Mg4S2SeTe (P3m1)

This crystal was modelled from Zn4S2SeTe (P3m1; itself made from ZnS by substitution) by replacing Zn by Mg.

VASP relaxed the cell in PBEsol, with PBE PAW potentials (Mg, S, Se, Te), a 450 eV cutoff, Gaussian smearing of 0.02 eV. That geometry also served for the hybrid HSE06 (VASP) and SCAN (GPAW). A copy was also relaxed with the machine-learned potential MACE-MPA-0.

Computing times, on virtual CPUs of a shared server
Method | k-points | One run
PBEsol (VASP) | 7×7×2 | not given
SCAN (GPAW) | 7×7×2 | 4.9 min on 2 CPUs
HSE06 (VASP) | 4×4×1 | not given
MACE-MPA-0 | n/a | under 1 s on 1 CPU
One run is the wall time to compute the 8-atom cell from scratch, at fixed geometry with those k-points, plus any analysis of its bands, orbitals and charges, which differs between methods.

Spin-orbit coupling is left out of the properties listed below, though the crystal holds Te. The formation energy's elemental references include the S8 molecule.

The crystal is trigonal (P3m1). Its primitive cell in extended XYZ format, in Å:
8
Lattice="4.1779 0 0 -2.089 3.6182 0 0 0 13.6898" pbc="T T T"
S 0 2.412 9.296
S 0 2.412 2.733
Mg 0 0 9.989
Mg 2.089 1.206 3.424
Mg 0 2.412 6.848
Mg 0 2.412 0.287
Se 2.089 1.206 5.991
Te 0 0 12.769

Property | Method and value
Band gap (eV) | PBEsol gives 1.26, HSE06 gives 2.22, SCAN gives 1.93
Formation energy (eV/atom) | PBEsol gives −1.176, MACE-MPA-0 gives −1.207
Volume per atom (Å³) | PBEsol gives 25.87, MACE-MPA-0 gives 26.92
Bulk modulus (GPa) | MACE-MPA-0 gives 47
Harmonic-mean electron mass (m_e) | PBEsol gives 0.221, SCAN gives 0.254
Harmonic-mean hole mass (m_e) | PBEsol gives 0.46, SCAN gives 0.50
Highest TO phonon at Γ (cm⁻¹) | PBEsol gives 382, MACE-MPA-0 gives 364

In PBEsol the gap is direct; the valence edge is mainly Te p; the conduction edge is mainly S s and Mg s.

At 0 K, PBEsol finds no imaginary vibration at the zone centre.